Relaxed structures: TiNbMoCo

In TiNbMoCo, a fraction x of the Co atoms was replaced by Cu. Every composition used one cell of 16 atoms with 4 of these sites, and the atoms and the lattice relaxed.

TiNbMoCo (F-43m), relaxed in PBEsol:
{"group": "F-43m", "cell": {"a": 6.143}, "sites": [["Co", "4d", 0.25, 0.25, 0.75], ["Mo", "4c", 0.25, 0.25, 0.25], ["Nb", "4b", 0, 0, 0.5], ["Ti", "4a", 0, 0, 0]]}

Ti2Nb2Mo2CoCu (P-4m2), spin-polarized, relaxed in PBEsol:
{"group": "P-4m2", "cell": {"a": 4.373, "c": 6.21}, "sites": [["Co", "1d", 0, 0, 0.5], ["Cu", "1b", 0.5, 0.5, 0], ["Mo", "1a", 0, 0, 0], ["Mo", "1c", 0.5, 0.5, 0.5], ["Nb", "2g", 0, 0.5, 0.7438], ["Ti", "2g", 0, 0.5, 0.2528]]}

TiNbMoCu (F-43m), relaxed in PBEsol:
{"group": "F-43m", "cell": {"a": 6.238}, "sites": [["Cu", "4d", 0.25, 0.25, 0.75], ["Mo", "4c", 0.25, 0.25, 0.25], ["Nb", "4b", 0, 0, 0.5], ["Ti", "4a", 0, 0, 0]]}
